Relaxed structures: C10HgMn2O10

In C10HgMn2O10, every Hg atom was replaced by Zn or Cd. Each began in the structure of C10HgMn2O10, and the atoms and the lattice relaxed within its symmetry.

C10HgMn2O10 (P-1), relaxed in r2SCAN+rVV10 (our DFT code):
{"group": "P-1", "cell": {"a": 6.093, "b": 6.116, "c": 9.247, "alpha": 96.13, "beta": 90.95, "gamma": 98.2}, "sites": [["C", "2i", 0.0277, 0.4378, 0.1896], ["C", "2i", 0.1211, 0.113, 0.3246], ["C", "2i", 0.2224, 0.6801, 0.5876], ["C", "2i", 0.2731, 0.0943, 0.7367], ["C", "2i", 0.3683, 0.7668, 0.8656], ["Hg", "1a", 0, 0, 0], ["Mn", "2i", 0.1324, 0.813, 0.7543], ["O", "2i", 0.1258, 0.5969, 0.1547], ["O", "2i", 0.2765, 0.5913, 0.4816], ["O", "2i", 0.2787, 0.0669, 0.3754], ["O", "2i", 0.3596, 0.2705, 0.7264], ["O", "2i", 0.4818, 0.2617, 0.0658]]}

C10HgMn2O10 (P-1), relaxed in rVV10 (our DFT code):
{"group": "P-1", "cell": {"a": 6.156, "b": 6.178, "c": 9.403, "alpha": 95.76, "beta": 91.04, "gamma": 98.69}, "sites": [["C", "2i", 0.0293, 0.4412, 0.1916], ["C", "2i", 0.1173, 0.1135, 0.3268], ["C", "2i", 0.2261, 0.6794, 0.5879], ["C", "2i", 0.2798, 0.0939, 0.7361], ["C", "2i", 0.3696, 0.7626, 0.8659], ["Hg", "1a", 0, 0, 0], ["Mn", "2i", 0.135, 0.8114, 0.7537], ["O", "2i", 0.1294, 0.6009, 0.1579], ["O", "2i", 0.2734, 0.0672, 0.3786], ["O", "2i", 0.2801, 0.5919, 0.4829], ["O", "2i", 0.3683, 0.2698, 0.7254], ["O", "2i", 0.4822, 0.2679, 0.0655]]}

C10HgMn2O10 (P-1), relaxed in vdW-DF-C09 (SIESTA):
{"group": "P-1", "cell": {"a": 5.97, "b": 6.017, "c": 9.081, "alpha": 96.0, "beta": 90.48, "gamma": 98.63}, "sites": [["C", "2i", 0.0313, 0.4407, 0.1885], ["C", "2i", 0.1216, 0.1104, 0.3265], ["C", "2i", 0.228, 0.678, 0.5837], ["C", "2i", 0.2789, 0.1004, 0.7369], ["C", "2i", 0.3726, 0.7666, 0.8676], ["Hg", "1a", 0, 0, 0], ["Mn", "2i", 0.135, 0.8135, 0.7534], ["O", "2i", 0.1359, 0.6067, 0.1507], ["O", "2i", 0.2837, 0.5838, 0.4729], ["O", "2i", 0.2857, 0.0611, 0.3793], ["O", "2i", 0.3684, 0.2861, 0.7273], ["O", "2i", 0.4721, 0.2626, 0.0595]]}

C10ZnMn2O10 (P-1), relaxed in rVV10 (our DFT code):
{"group": "P-1", "cell": {"a": 6.142, "b": 6.165, "c": 9.117, "alpha": 82.06, "beta": 88.97, "gamma": 82.79}, "sites": [["C", "2i", 0.0302, 0.5702, 0.183], ["C", "2i", 0.1229, 0.8959, 0.3174], ["C", "2i", 0.2256, 0.3202, 0.585], ["C", "2i", 0.2677, 0.9, 0.7427], ["C", "2i", 0.3649, 0.2266, 0.8701], ["Mn", "2i", 0.1292, 0.1806, 0.7601], ["O", "2i", 0.1266, 0.4112, 0.1488], ["O", "2i", 0.2784, 0.9436, 0.3684], ["O", "2i", 0.2834, 0.4126, 0.4751], ["O", "2i", 0.3528, 0.7252, 0.7313], ["O", "2i", 0.4842, 0.7458, 0.0636], ["Zn", "1a", 0, 0, 0]]}

C10CdMn2O10 (P-1), relaxed in rVV10 (our DFT code):
{"group": "P-1", "cell": {"a": 6.119, "b": 6.143, "c": 9.345, "alpha": 95.68, "beta": 91.24, "gamma": 98.48}, "sites": [["C", "2i", 0.0253, 0.4412, 0.1883], ["C", "2i", 0.1199, 0.1128, 0.3246], ["C", "2i", 0.226, 0.68, 0.5874], ["C", "2i", 0.278, 0.0965, 0.7378], ["C", "2i", 0.3734, 0.7675, 0.8674], ["Cd", "1a", 0, 0, 0], ["Mn", "2i", 0.1356, 0.8121, 0.7549], ["O", "2i", 0.1224, 0.6032, 0.1535], ["O", "2i", 0.2776, 0.0664, 0.3769], ["O", "2i", 0.2795, 0.5925, 0.4815], ["O", "2i", 0.3669, 0.2733, 0.7271], ["O", "2i", 0.4741, 0.2595, 0.0644]]}

C10CdMn2O10 (P-1), relaxed in vdW-DF-C09 (SIESTA):
{"group": "P-1", "cell": {"a": 5.942, "b": 5.975, "c": 9.091, "alpha": 95.63, "beta": 90.71, "gamma": 98.97}, "sites": [["C", "2i", 0.0279, 0.4443, 0.1859], ["C", "2i", 0.1212, 0.1117, 0.3248], ["C", "2i", 0.2283, 0.678, 0.5849], ["C", "2i", 0.2813, 0.1021, 0.7387], ["C", "2i", 0.3774, 0.7694, 0.8687], ["Cd", "1a", 0, 0, 0], ["Mn", "2i", 0.137, 0.8124, 0.755], ["O", "2i", 0.1306, 0.6141, 0.1481], ["O", "2i", 0.2821, 0.5849, 0.4738], ["O", "2i", 0.2855, 0.0624, 0.3788], ["O", "2i", 0.3734, 0.2891, 0.7291], ["O", "2i", 0.4632, 0.2565, 0.0594]]}
